Relaxed structures: PtPdS4

In PtPdS4, one Pt atom in 4 was replaced by Sn or Sb. All runs used one cell of 24 atoms, in which the atoms and the lattice relaxed.

Sn substituting for Pt in PtPdS4 (P2/m), 1 in 4, relaxed in rev-vdW-DF2 (VASP):
{"group": "C2/m", "cell": {"a": 9.925, "b": 14.386, "c": 7.95, "beta": 128.56}, "sites": [["Pd", "8j", 0.2457, 0.1253, 0.998], ["Pt", "2c", 0, 0, 0.5], ["Pt", "4h", 0, 0.2485, 0.5], ["S", "4i", 0.0367, 0, 0.8285], ["S", "4i", 0.0497, 0.5, 0.8533], ["S", "8j", 0.0445, 0.2514, 0.834], ["S", "8j", 0.2067, 0.1244, 0.6655], ["S", "8j", 0.2208, 0.3661, 0.6736], ["Sn", "2d", 0, 0.5, 0.5]]}

Sb substituting for Pt in PtPdS4 (P2/m), 1 in 4, relaxed in rev-vdW-DF2 (VASP):
{"group": "C2/m", "cell": {"a": 9.785, "b": 14.381, "c": 7.908, "beta": 127.98}, "sites": [["Pd", "8j", 0.2492, 0.375, 0.0015], ["Pt", "2c", 0, 0, 0.5], ["Pt", "4h", 0, 0.2491, 0.5], ["S", "4i", 0.1932, 0, 0.1511], ["S", "4i", 0.2091, 0.5, 0.1726], ["S", "8j", 0.0443, 0.1248, 0.3355], ["S", "8j", 0.051, 0.3671, 0.328], ["S", "8j", 0.2097, 0.2498, 0.1677], ["Sb", "2d", 0, 0.5, 0.5]]}
